Relaxed structures: Mn2P

Films of Mn2P with (10-10) faces were cut to different thicknesses. Each has the bulk's composition, and bare surfaces. The in-plane lattice was held at the bulk's, and all atoms relaxed.

The (10-10) surface of Mn2P (P-62m), 5.2 Å film, spin-polarized, relaxed in PBEsol:
9
Lattice="5.9969 0 0 0 3.2147 0 0 0 17.1565" pbc="T T F"
Mn 1.659 1.607 6.674
P 0.026 0 6.858
Mn 3.78 0 7.11
Mn 1.544 0 8.578
P 3.099 1.607 8.578
Mn 5.415 1.607 8.578
Mn 3.78 0 10.046
P 0.026 0 10.299
Mn 1.659 1.607 10.483

The (10-10) surface of Mn2P (P-62m), 10.4 Å film, spin-polarized, relaxed in PBEsol:
18
Lattice="5.9969 0 0 0 3.2147 0 0 0 22.3493" pbc="T T F"
Mn 1.635 1.607 6.684
P 0.013 0 6.863
Mn 3.759 0 7.153
Mn 1.503 0 8.629
P 3.055 1.607 8.559
Mn 5.426 1.607 8.591
Mn 3.771 0 9.922
P 0.008 0 10.313
Mn 1.82 1.607 10.665
Mn 4.818 1.607 11.684
P 3.006 0 12.037
Mn 0.772 0 12.428
Mn 4.502 0 13.72
P 0.056 1.607 13.79
Mn 2.427 1.607 13.758
Mn 0.761 0 15.196
P 3.012 0 15.486
Mn 4.634 1.607 15.666

The (10-10) surface of Mn2P (P-62m), 15.6 Å film, spin-polarized, relaxed in PBEsol:
27
Lattice="5.9969 0 0 0 3.2147 0 0 0 27.542" pbc="T T F"
Mn 1.626 1.607 6.685
P 0.008 0 6.866
Mn 3.751 0 7.149
Mn 1.495 0 8.635
P 3.05 1.607 8.559
Mn 5.416 1.607 8.6
Mn 3.759 0 9.933
P 5.996 0 10.318
Mn 1.813 1.607 10.664
Mn 4.816 1.607 11.688
P 3.015 0 12.047
Mn 0.784 0 12.451
Mn 4.478 0 13.771
P 0.011 1.607 13.771
Mn 2.413 1.607 13.771
Mn 0.784 0 15.091
P 3.015 0 15.495
Mn 4.816 1.607 15.854
Mn 1.813 1.607 16.878
P 5.996 0 17.224
Mn 3.759 0 17.609
Mn 1.495 0 18.907
Mn 5.416 1.607 18.942
P 3.05 1.607 18.983
Mn 3.751 0 20.393
P 0.008 0 20.676
Mn 1.626 1.607 20.857

The (10-10) surface of Mn2P (P-62m), 20.8 Å film, spin-polarized, relaxed in PBEsol:
36
Lattice="5.9969 0 0 0 3.2147 0 0 0 32.7347" pbc="T T F"
Mn 1.621 1.607 6.687
P 0.003 0 6.868
Mn 3.746 0 7.15
Mn 1.491 0 8.637
P 3.045 1.607 8.561
Mn 5.412 1.607 8.602
Mn 3.755 0 9.934
P 5.992 0 10.321
Mn 1.81 1.607 10.666
Mn 4.814 1.607 11.689
P 3.013 0 12.048
Mn 0.781 0 12.454
Mn 4.474 0 13.775
P 0.01 1.607 13.772
Mn 2.411 1.607 13.772
Mn 0.781 0 15.102
P 3.009 0 15.503
Mn 4.807 1.607 15.847
Mn 1.808 1.607 16.887
P 0.011 0 17.232
Mn 3.779 0 17.633
Mn 1.476 0 18.959
P 3.008 1.607 18.962
Mn 5.409 1.607 18.963
Mn 3.779 0 20.281
P 0.015 0 20.687
Mn 1.816 1.607 21.045
Mn 4.809 1.607 22.068
P 2.993 0 22.414
Mn 0.757 0 22.8
Mn 4.489 0 24.098
Mn 2.413 1.607 24.133
P 0.046 1.607 24.174
Mn 0.747 0 25.585
P 3.001 0 25.867
Mn 4.619 1.607 26.048
